Relaxed structures: BaAgSbSe3

In BaAgSbSe3, every Sb atom was replaced by P or As. Each began in the structure of BaAgSbSe3, and the atoms and the lattice relaxed within its symmetry.

BaAgPSe3 (P21/m), unstable to distortion according to a learned potential, relaxed in PBEsol:
{"group": "P2_1/m", "cell": {"a": 7.713, "b": 4.08, "c": 9.613, "beta": 109.38}, "sites": [["Ag", "2e", 0.0895, 0.75, 0.1046], ["Ba", "2e", 0.2465, 0.75, 0.7861], ["P", "2e", 0.3141, 0.25, 0.3791], ["Se", "2e", 0.103, 0.75, 0.3883], ["Se", "2e", 0.2838, 0.25, 0.0506], ["Se", "2e", 0.4635, 0.25, 0.6332]]}

BaAgAsSe3 (P21/m), unstable to distortion according to a learned potential, relaxed in PBEsol:
{"group": "P2_1/m", "cell": {"a": 7.814, "b": 4.153, "c": 9.609, "beta": 108.35}, "sites": [["Ag", "2e", 0.0874, 0.75, 0.1011], ["As", "2e", 0.3121, 0.25, 0.3675], ["Ba", "2e", 0.2431, 0.75, 0.7847], ["Se", "2e", 0.0933, 0.75, 0.3825], ["Se", "2e", 0.2788, 0.25, 0.0487], ["Se", "2e", 0.4584, 0.25, 0.6385]]}

BaAgAsSe3 (P21/m), held on the lattice of BaAgSbSe3, relaxed in r2SCAN:
{"group": "P2_1/m", "cell": {"a": 8.659, "b": 4.289, "c": 9.532, "beta": 105.74}, "sites": [["Ag", "2e", 0.0875, 0.75, 0.0922], ["As", "2e", 0.3264, 0.25, 0.3823], ["Ba", "2e", 0.2084, 0.75, 0.7628], ["Se", "2e", 0.1302, 0.75, 0.3897], ["Se", "2e", 0.246, 0.25, 0.0224], ["Se", "2e", 0.4553, 0.25, 0.644]]}

BaAgAsSe3 (P21/m), held on the lattice of BaAgSbSe3, relaxed in PBEsol:
{"group": "P2_1/m", "cell": {"a": 8.522, "b": 4.231, "c": 9.36, "beta": 105.23}, "sites": [["Ag", "2e", 0.0841, 0.75, 0.0935], ["As", "2e", 0.3314, 0.25, 0.3701], ["Ba", "2e", 0.1984, 0.75, 0.7597], ["Se", "2e", 0.1289, 0.75, 0.3874], ["Se", "2e", 0.2485, 0.25, 0.0299], ["Se", "2e", 0.4551, 0.25, 0.645]]}
